Relaxed structures: Pd2CuSn

The amount of Pb in Pd2CuSn was varied, by putting it in place of one Sn atom in cells of 32 and 16 atoms. In each cell the atoms and the lattice relaxed.

Pd2CuSn (P4/mmm), relaxed in TM (VASP):
{"group": "P4/mmm", "cell": {"a": 3.978, "c": 3.818}, "sites": [["Cu", "1c", 0.5, 0.5, 0], ["Pd", "2e", 0, 0.5, 0.5], ["Sn", "1a", 0, 0, 0]]}

Pd2CuSn (P4/mmm), relaxed in HISS (our DFT code):
{"group": "P4/mmm", "cell": {"a": 4.06, "c": 3.721}, "sites": [["Cu", "1c", 0.5, 0.5, 0], ["Pd", "2e", 0, 0.5, 0.5], ["Sn", "1a", 0, 0, 0]]}

Pb substituting for Sn in Pd2CuSn (P4/mmm), 12.5% Pb, relaxed in r2SCAN (our DFT code):
{"group": "I4/mmm", "cell": {"a": 8.072, "c": 15.202}, "sites": [["Cu", "8f", 0.25, 0.25, 0.25], ["Cu", "8h", 0.2481, 0.2481, 0.5], ["Pb", "2a", 0, 0, 0], ["Pd", "16n", 0, 0.2493, 0.3753], ["Pd", "16n", 0, 0.253, 0.1277], ["Sn", "2b", 0, 0, 0.5], ["Sn", "4c", 0, 0.5, 0], ["Sn", "4d", 0, 0.5, 0.25], ["Sn", "4e", 0, 0, 0.2502]]}

Pb substituting for Sn in Pd2CuSn (P4/mmm), 12.5% Pb, relaxed in PBEsol (our DFT code):
{"group": "I4/mmm", "cell": {"a": 7.986, "c": 15.225}, "sites": [["Cu", "8f", 0.25, 0.25, 0.25], ["Cu", "8h", 0.2483, 0.2483, 0.5], ["Pb", "2a", 0, 0, 0], ["Pd", "16n", 0, 0.2493, 0.3753], ["Pd", "16n", 0, 0.2527, 0.1274], ["Sn", "2b", 0, 0, 0.5], ["Sn", "4c", 0, 0.5, 0], ["Sn", "4d", 0, 0.5, 0.25], ["Sn", "4e", 0, 0, 0.2502]]}

Pb substituting for Sn in Pd2CuSn (P4/mmm), 12.5% Pb, relaxed in r2SCAN+rVV10 (our DFT code):
{"group": "I4/mmm", "cell": {"a": 8.023, "c": 15.174}, "sites": [["Cu", "8f", 0.25, 0.25, 0.25], ["Cu", "8h", 0.2482, 0.2482, 0.5], ["Pb", "2a", 0, 0, 0], ["Pd", "16n", 0, 0.2493, 0.3753], ["Pd", "16n", 0, 0.2528, 0.1275], ["Sn", "2b", 0, 0, 0.5], ["Sn", "4c", 0, 0.5, 0], ["Sn", "4d", 0, 0.5, 0.25], ["Sn", "4e", 0, 0, 0.2503]]}

Pb substituting for Sn in Pd2CuSn (P4/mmm), 12.5% Pb, relaxed in TM (VASP):
{"group": "I4/mmm", "cell": {"a": 7.995, "c": 15.234}, "sites": [["Cu", "8f", 0.25, 0.25, 0.25], ["Cu", "8h", 0.2497, 0.2497, 0.5], ["Pb", "2a", 0, 0, 0], ["Pd", "16n", 0, 0.2495, 0.3756], ["Pd", "16n", 0, 0.2525, 0.1276], ["Sn", "2b", 0, 0, 0.5], ["Sn", "4c", 0, 0.5, 0], ["Sn", "4d", 0, 0.5, 0.25], ["Sn", "4e", 0, 0, 0.2508]]}

Pb substituting for Sn in Pd2CuSn (P4/mmm), 12.5% Pb, relaxed in HSE06 (our DFT code):
{"group": "I4/mmm", "cell": {"a": 8.137, "c": 15.035}, "sites": [["Cu", "8f", 0.25, 0.25, 0.25], ["Cu", "8h", 0.2489, 0.2489, 0.5], ["Pb", "2a", 0, 0, 0], ["Pd", "16n", 0, 0.2493, 0.3754], ["Pd", "16n", 0, 0.253, 0.1277], ["Sn", "2b", 0, 0, 0.5], ["Sn", "4c", 0, 0.5, 0], ["Sn", "4d", 0, 0.5, 0.25], ["Sn", "4e", 0, 0, 0.2503]]}

Pb substituting for Sn in Pd2CuSn (P4/mmm), 25% Pb, relaxed in r2SCAN (our DFT code):
{"group": "I4/mmm", "cell": {"a": 8.043, "c": 7.709}, "sites": [["Cu", "8h", 0.2489, 0.2489, 0.5], ["Pb", "2a", 0, 0, 0], ["Pd", "16n", 0, 0.2522, 0.256], ["Sn", "2b", 0, 0, 0.5], ["Sn", "4c", 0, 0.5, 0]]}

Pb substituting for Sn in Pd2CuSn (P4/mmm), 25% Pb, relaxed in PBEsol (our DFT code):
{"group": "I4/mmm", "cell": {"a": 7.978, "c": 7.68}, "sites": [["Cu", "8h", 0.2491, 0.2491, 0.5], ["Pb", "2a", 0, 0, 0], ["Pd", "16n", 0, 0.252, 0.2555], ["Sn", "2b", 0, 0, 0.5], ["Sn", "4c", 0, 0.5, 0]]}

Pb substituting for Sn in Pd2CuSn (P4/mmm), 25% Pb, relaxed in r2SCAN+rVV10 (our DFT code):
{"group": "I4/mmm", "cell": {"a": 8.0, "c": 7.681}, "sites": [["Cu", "8h", 0.249, 0.249, 0.5], ["Pb", "2a", 0, 0, 0], ["Pd", "16n", 0, 0.252, 0.2556], ["Sn", "2b", 0, 0, 0.5], ["Sn", "4c", 0, 0.5, 0]]}

Pb substituting for Sn in Pd2CuSn (P4/mmm), 25% Pb, relaxed in TM (VASP):
{"group": "I4/mmm", "cell": {"a": 7.983, "c": 7.694}, "sites": [["Cu", "8h", 0.2486, 0.2486, 0.5], ["Pb", "2a", 0, 0, 0], ["Pd", "16n", 0, 0.252, 0.2548], ["Sn", "2b", 0, 0, 0.5], ["Sn", "4c", 0, 0.5, 0]]}

Pb substituting for Sn in Pd2CuSn (P4/mmm), 25% Pb, relaxed in HSE06 (our DFT code):
{"group": "I4/mmm", "cell": {"a": 8.106, "c": 7.626}, "sites": [["Cu", "8h", 0.2499, 0.2499, 0], ["Pb", "2a", 0, 0, 0], ["Pd", "16n", 0, 0.2522, 0.2569], ["Sn", "2b", 0, 0, 0.5], ["Sn", "4c", 0, 0.5, 0]]}

Pb substituting for Sn in Pd2CuSn (P4/mmm), 25% Pb, relaxed in HISS (our DFT code):
{"group": "I4/mmm", "cell": {"a": 8.114, "c": 7.559}, "sites": [["Cu", "8h", 0.2494, 0.2494, 0], ["Pb", "2a", 0, 0, 0], ["Pd", "16n", 0, 0.2522, 0.2574], ["Sn", "2b", 0, 0, 0.5], ["Sn", "4c", 0, 0.5, 0]]}
